CaBeP2Te3Se3 (P1)

This crystal was built from CaMgP2Se6 (R3) by replacing 50% of the Se by Te in an ordered pattern, then replacing Mg by Be.

The geometry is from HSE06+D3 (VASP, 520 eV cutoff). Values from r2SCAN+D3(BJ) (VASP) and the machine-learned potential PET-MAD-S 1.6+D3(BJ) follow a separate relaxation.

Computing times, on virtual CPUs of a shared Intel Xeon server
Method | k-points | One run
HSE06+D3 (VASP) | 3×3×3 | not given
r2SCAN+D3(BJ) (VASP) | 4×4×4 | not given
TASK (GPAW) | 4×4×4 | 3.6 min on 6 CPUs
M06-SX (VASP) | 2×2×2 | not given
PET-MAD-S 1.6+D3(BJ) | n/a | 1 s on 1 CPU
One run is the wall time to compute the 10-atom cell from scratch, at fixed geometry with those k-points, plus any analysis of its bands, orbitals and charges, which differs between methods. Semilocal runs correct the energies, forces and stresses of HSE06+D3 (VASP) for a coarse k-mesh, and a single run's time leaves them out.

An atom moved by 1.4 Å as the cell relaxed, so its bonds may not be those that it was built with. The cell's proportions changed by 33% as it relaxed. Spin-orbit coupling is left out of the properties listed below, though the crystal holds Te. The formation energy's elemental references include orthorhombic P. HSE06+D3 (VASP): In tests on layered crystals, this functional mostly had a layer's own lattice within 1%, but put the layers 2 to 3% too far apart. The HSE06+D3 k-mesh is coarse, which can put its gap about 0.05 eV off.

The crystal is triclinic (P1). Its primitive cell in fractional coordinates:
a, b, c = 7.362, 8.397, 8.611 Å; α, β, γ = 51.47°, 56.25°, 45.63°
Be 0.7172 0.7393 0.5227
P 0.417 0.3329 0.3776
P 0.2429 0.2798 0.2844
Ca 0.0678 0.9868 0.0148
Te 0.7546 0.4151 0.139
Te 0.6917 0.3879 0.6968
Te 0.1995 0.5836 0.9274
Se 0.5203 0.9938 0.6637
Se 0.1108 0.6533 0.4562
Se 0.5939 0.9431 0.233

At 0 K, PET-MAD-S 1.6+D3(BJ) finds no imaginary vibration in a supercell of 80 atoms.

Property | Method and value
Band gap (eV) | HSE06+D3 gives 1.64, r2SCAN+D3(BJ) gives 1.04
Formation energy (eV/atom) | r2SCAN+D3(BJ) gives −0.517, PET-MAD-S 1.6+D3(BJ) gives −0.532
Volume per atom (Å³) | HSE06+D3 gives 29.08, r2SCAN+D3(BJ) gives 28.49, PET-MAD-S 1.6+D3(BJ) gives 28.10
Bulk modulus (GPa) | PET-MAD-S 1.6+D3(BJ) gives 19

In HSE06+D3 the gap is indirect; the valence edge is mainly Te p. Rev-vdW-DF2 in the program VASP disagrees on the band gap, giving 0.61 eV.